Trigonal PbSc2B2S7 from first principles

PbSc2B2S7 was derived from BaAl2B2O7 (R32) by replacing Al by Sc, then replacing Ba by Pb, then replacing O by S.

r2SCAN: meta-GGA DFT (VASP), gave the structure
HSE03: hybrid DFT (VASP), at the r2SCAN geometry
PBE: plane-wave DFT (VASP), relaxed for itself

Computing times, on virtual CPUs of a shared server
Method | k-points | One run
r2SCAN (VASP) | 4×4×4 | not given
r2SCAN (GPAW) | 4×4×4 | 78 min on 8 CPUs
PBE (VASP) | 4×4×4 | not given
mBJ (VASP) | 4×4×4 | not given
HSE03 (VASP) | 3×3×3 | not given
One run is the wall time to compute the 12-atom cell from scratch, at fixed geometry with those k-points, plus any analysis of its bands, orbitals and charges, which differs between methods.

A machine-learned potential finds that this structure, once disturbed, distorts and gains at least 55 meV per atom. The HSE03 k-mesh misses a band edge, which was reached by a step of 0.08 eV along the r2SCAN bands. Spin-orbit coupling is left out of the properties listed below, though the crystal holds Pb. The formation energy's elemental references include the S8 molecule. In PBE, the conduction edge lies off the points of symmetry and was only roughly located, which at times puts the electron mass 10% or more off.

{"space_group": "R32 (No. 155, hexagonal axes)", "abc_angstrom": [6.236, 6.236, 31.934], "angles": [90, 90, 120], "sites": [["B", "6c", 0, 0, 0.2689], ["S", "18f", 0.3644, 0.3086, 0.0647], ["S", "3b", 0, 0, 0.5], ["Sc", "6c", 0, 0, 0.4268], ["Pb", "3a", 0, 0, 0]]}

At 0 K, the machine-learned potential MACE-MPA-0 finds it unstable, with imaginary vibration at the zone centre (down to 39i cm⁻¹).

Property | Method and value
Band gap (eV) | r2SCAN gives 2.52, HSE03 gives 2.95, PBE gives 2.21
Formation energy (eV/atom) | r2SCAN gives −1.015, PBE gives −0.868
Volume per atom (Å³) | r2SCAN gives 29.87, PBE gives 30.19
Harmonic-mean electron mass (m_e) | PBE gives 2.489

In r2SCAN the gap is nearly direct; the valence edge is mainly S p; the conduction edge is mainly Sc d.